Computed properties of MgWPt2 (P4/mmm)

MgWPt2 was modelled from MgTaPt2 (P4/mmm) by replacing Ta by W.

r2SCAN: meta-GGA DFT (our DFT code), gave the structure
PBEsol: plane-wave DFT (our DFT code), relaxed for itself

Computing times, on virtual CPUs of a shared AMD EPYC server
Method | k-points | One run
r2SCAN (our DFT code) | 14×14×5 | 32 s on 1 CPU
PBEsol (our DFT code) | 14×14×5 | 21 s on 1 CPU
r2SCAN+SOC (VASP) | 14×14×5 | not given
r2SCAN+D3(BJ)-ATM (our DFT code) | 14×14×5 | 18 s on 1 CPU
SCAN+rVV10 (VASP) | 14×14×5 | not given
HSE06 (our DFT code) | 11×11×4 | 26 s on 4 CPUs
HISS (our DFT code) | 11×11×4 | 29 s on 4 CPUs
One run is the wall time to compute the 4-atom cell from scratch, at fixed geometry with those k-points, plus any analysis of its bands, orbitals and charges, which differs between methods.

The plasma energy is the unscreened one, from the bands' slopes on the Fermi surface, which was sampled on a fine grid of its own, and not on the k-mesh. It is not the plasmon's energy, which is shifted by transitions between bands. Among metals that have been measured, Drude fits to optical data mostly come within 10% of such values for simple and noble metals. They are up to about 40% lower for transition metals and their compounds, and lower still for strongly correlated ones. The mean over directions is a root mean square. Spin-orbit coupling can matter with Pt and W: in tests on metals with 5d elements, it lowered the plasma energy by 5% typically and 17% at most. The resistivity is only the part that phonons cause in a perfect, ordered crystal, by the Boltzmann equation with harmonic phonons and no thermal expansion. In tests, half of 74 compounds measured 1.1 to 2 times r2SCAN's value, or 1.2 to 2.1 times PBEsol's, in part from their defects. A quarter measured more, carbides often several times as much, and a few about a third less than was computed. Spin-orbit coupling is left out, and can matter with Pt or W: in tests with Ta, W, Re, Ir and Pt, leaving it out put the resistivity 4 to 36% low. The mean over directions is the inverse of the mean conductivity, and is near a polycrystal's value.

data_MgWPt2
_symmetry_space_group_name_H-M 'P4/mmm'
_symmetry_Int_Tables_number 123
_cell_length_a 2.802
_cell_length_b 2.802
_cell_length_c 7.867
_cell_angle_alpha 90
_cell_angle_beta 90
_cell_angle_gamma 90
loop_
_atom_site_label
_atom_site_fract_x
_atom_site_fract_y
_atom_site_fract_z
Mg1 0 0 0
W1 0 0 0.5
Pt1 0.5 0.5 0.256

Property | r2SCAN | PBEsol
Formation energy (eV/atom) | −0.518 | −0.508
Volume per atom (Å³) | 15.44 | 15.29
Resistivity from phonons at 300 K (mean over directions), in μΩ cm | n/a | 13.32
Drude plasma energy (mean over directions), in eV | 6.00 | 5.97

It has no band gap in r2SCAN, and the states at the Fermi level are mainly W d and Pt d. It has none in HSE06 or HISS either. SCAN+rVV10 in the program VASP disagrees on the formation energy, giving −0.656 eV/atom.

At 0 K, r2SCAN finds an imaginary vibration in a supercell of 576 atoms, which may only come from too few k-points, though PBEsol finds no imaginary vibration in a supercell of 200 atoms.